Relaxed structures: BaCaSi4

Biaxial strain was applied to BaCaSi4 in the (010) plane. Positive strain is tensile. Indices refer to the conventional cell of the ordered crystal (C2221). On the cubic axes of the simpler crystal in which Ca and Ba aren't told apart, (010) is of the type {110}. The atoms and the rest of the lattice relaxed, so that the only stress is the imposed one.

BaCaSi4 (C2221), +0.75% biaxial strain in the (010) plane, relaxed in PBEsol (GPAW):
{"group": "C222_1", "cell": {"a": 9.172, "b": 9.261, "c": 6.572}, "sites": [["Ba", "4b", 0, 0.123, 0.25], ["Ca", "4a", 0.1219, 0.5, 0.5], ["Si", "8c", 0.1283, 0.2126, 0.7914], ["Si", "8c", 0.1969, 0.3786, 0.0532]]}

BaCaSi4 (C2221), +1.5% biaxial strain in the (010) plane, relaxed in PBEsol (GPAW):
{"group": "C222_1", "cell": {"a": 9.226, "b": 9.24, "c": 6.621}, "sites": [["Ba", "4a", 0.1229, 0, 0.5], ["Ca", "4b", 0, 0.3789, 0.75], ["Si", "8c", 0.1217, 0.302, 0.1962], ["Si", "8c", 0.2132, 0.1281, 0.9586]]}

BaCaSi4 (C2221), +2.25% biaxial strain in the (010) plane, relaxed in PBEsol (GPAW):
{"group": "C222_1", "cell": {"a": 9.192, "b": 9.309, "c": 6.67}, "sites": [["Ba", "4a", 0.1228, 0, 0.5], ["Ca", "4b", 0, 0.3796, 0.75], ["Si", "8c", 0.122, 0.301, 0.1956], ["Si", "8c", 0.2139, 0.1279, 0.9588]]}

BaCaSi4 (C2221), +2.25% biaxial strain in the (010) plane, other dimensions held, relaxed in PBEsol (GPAW):
{"group": "C222_1", "cell": {"a": 9.298, "b": 9.309, "c": 6.67}, "sites": [["Ba", "4a", 0.1232, 0, 0.5], ["Ca", "4b", 0, 0.3794, 0.75], ["Si", "8c", 0.1217, 0.3016, 0.1969], ["Si", "8c", 0.2133, 0.1281, 0.959]]}
